Relaxed structures: V2S3Se

In V2S3Se, one S atom in 12 (site 3 of 3) was replaced by Br or Te. All runs used one cell of 24 atoms, in which the atoms and the lattice relaxed.

V2S3Se (P3m1), spin-polarized, relaxed in PBE+D3(BJ) (GPAW):
{"group": "P3m1", "cell": {"a": 3.18, "c": 11.775}, "sites": [["S", "1b", "1/3", "2/3", 0.6182], ["S", "1c", "2/3", "1/3", 0.1285], ["S", "1c", "2/3", "1/3", 0.3789], ["Se", "1b", "1/3", "2/3", 0.8814], ["V", "1b", "1/3", "2/3", 0.2536], ["V", "1c", "2/3", "1/3", 0.7395]]}

V2S3Se (P3m1), spin-polarized, relaxed in LDA (CP2K) (doubtful):
{"group": "P3m1", "cell": {"a": 3.139, "c": 11.695}, "sites": [["S", "1b", "1/3", "2/3", 0.6181], ["S", "1c", "2/3", "1/3", 0.1302], ["S", "1c", "2/3", "1/3", 0.3787], ["Se", "1b", "1/3", "2/3", 0.8801], ["V", "1b", "1/3", "2/3", 0.2541], ["V", "1c", "2/3", "1/3", 0.7386]]}

Br substituting for S (site 3 of 3) in V2S3Se (P3m1), 1 in 12, spin-polarized, relaxed in PBE+D3(BJ) (GPAW):
{"group": "P3m1", "cell": {"a": 6.37, "c": 11.962}, "sites": [["Br", "1a", 0, 0, 0.8813], ["S", "1a", 0, 0, 0.6275], ["S", "1b", "1/3", "2/3", 0.3828], ["S", "3d", 0.0012, 0.5006, 0.8656], ["S", "3d", 0.333, 0.1665, 0.3827], ["S", "3d", 0.5001, 0.0002, 0.6173], ["Se", "1b", "1/3", "2/3", 0.1229], ["Se", "3d", 0.3347, 0.1674, 0.1237], ["V", "1a", 0, 0, 0.2629], ["V", "1b", "1/3", "2/3", 0.7404], ["V", "3d", 0.0005, 0.5002, 0.2633], ["V", "3d", 0.3492, 0.1746, 0.7414]]}

Br substituting for S (site 3 of 3) in V2S3Se (P3m1), 1 in 12, spin-polarized, relaxed in LDA (CP2K) (doubtful):
{"group": "P3m1", "cell": {"a": 6.293, "c": 11.93}, "sites": [["Br", "1a", 0, 0, 0.8789], ["S", "1a", 0, 0, 0.6276], ["S", "1b", "1/3", "2/3", 0.3823], ["S", "3d", 0.0012, 0.5006, 0.8631], ["S", "3d", 0.3332, 0.1666, 0.3823], ["S", "3d", 0.5002, 0.0005, 0.6174], ["Se", "1b", "1/3", "2/3", 0.1253], ["Se", "3d", 0.3345, 0.1672, 0.126], ["V", "1a", 0, 0, 0.2643], ["V", "1b", "1/3", "2/3", 0.7395], ["V", "3d", 0.0003, 0.5001, 0.2646], ["V", "3d", 0.349, 0.1745, 0.7407]]}

Te substituting for S (site 3 of 3) in V2S3Se (P3m1), 1 in 12, spin-polarized, relaxed in PBE+D3(BJ) (GPAW):
{"group": "P3m1", "cell": {"a": 6.397, "c": 12.063}, "sites": [["S", "1a", 0, 0, 0.6238], ["S", "1b", "1/3", "2/3", 0.3835], ["S", "3d", 0.0006, 0.5003, 0.8618], ["S", "3d", 0.0013, 0.5006, 0.6159], ["S", "3d", 0.3325, 0.1662, 0.383], ["Se", "1b", "1/3", "2/3", 0.1262], ["Se", "3d", 0.336, 0.168, 0.1272], ["Te", "1a", 0, 0, 0.893], ["V", "1a", 0, 0, 0.2638], ["V", "1b", "1/3", "2/3", 0.7392], ["V", "3d", 0.0008, 0.5004, 0.2655], ["V", "3d", 0.3413, 0.1707, 0.7367]]}

Te substituting for S (site 3 of 3) in V2S3Se (P3m1), 1 in 12, spin-polarized, relaxed in LDA (CP2K) (doubtful):
{"group": "P3m1", "cell": {"a": 6.32, "c": 12.059}, "sites": [["S", "1a", 0, 0, 0.6236], ["S", "1b", "1/3", "2/3", 0.3842], ["S", "3d", 0.0006, 0.5003, 0.615], ["S", "3d", 0.0016, 0.5008, 0.8568], ["S", "3d", 0.3327, 0.1663, 0.3836], ["Se", "1b", "1/3", "2/3", 0.1301], ["Se", "3d", 0.3358, 0.1679, 0.1311], ["Te", "1a", 0, 0, 0.8916], ["V", "1a", 0, 0, 0.2663], ["V", "1b", "1/3", "2/3", 0.7364], ["V", "3d", 0.001, 0.5005, 0.268], ["V", "3d", 0.3417, 0.1708, 0.7348]]}
